Relaxed structures: CaMg

The Mg and Ca atoms of CaMg were arranged in different patterns on the sites that they share. All patterns used one cell of 8 atoms, and the atoms and the lattice relaxed.

CaMg (R-3m), R-3m order, relaxed in PBE (VASP):
{"group": "R-3m", "cell": {"a": 3.712, "c": 16.568}, "sites": [["Ca", "3a", 0, 0, 0], ["Mg", "3b", 0, 0, 0.5]]}

CaMg (R-3m), R-3m order, relaxed in PBE+D3(BJ) (CP2K):
{"group": "R-3m", "cell": {"a": 3.7, "c": 16.466}, "sites": [["Ca", "3a", 0, 0, 0], ["Mg", "3b", 0, 0, 0.5]]}

CaMg (Pm-3m), relaxed in PBE (VASP):
{"group": "Pm-3m", "cell": {"a": 3.966}, "sites": [["Ca", "1a", 0, 0, 0], ["Mg", "1b", 0.5, 0.5, 0.5]]}

CaMg (Pm-3m), relaxed in PBE+D3(BJ) (CP2K):
{"group": "Pm-3m", "cell": {"a": 3.948}, "sites": [["Ca", "1a", 0, 0, 0], ["Mg", "1b", 0.5, 0.5, 0.5]]}

CaMg (Imma), relaxed in PBE (VASP):
{"group": "Imma", "cell": {"a": 7.117, "b": 10.283, "c": 6.977}, "sites": [["Ca", "4a", 0, 0, 0], ["Ca", "4c", 0.25, 0.25, 0.25], ["Mg", "4b", 0, 0, 0.5], ["Mg", "4d", 0.25, 0.25, 0.75]]}

CaMg (Imma), relaxed in PBE+D3(BJ) (CP2K):
{"group": "Imma", "cell": {"a": 7.061, "b": 10.267, "c": 6.925}, "sites": [["Ca", "4a", 0, 0, 0], ["Ca", "4c", 0.25, 0.25, 0.25], ["Mg", "4b", 0, 0, 0.5], ["Mg", "4d", 0.25, 0.25, 0.75]]}
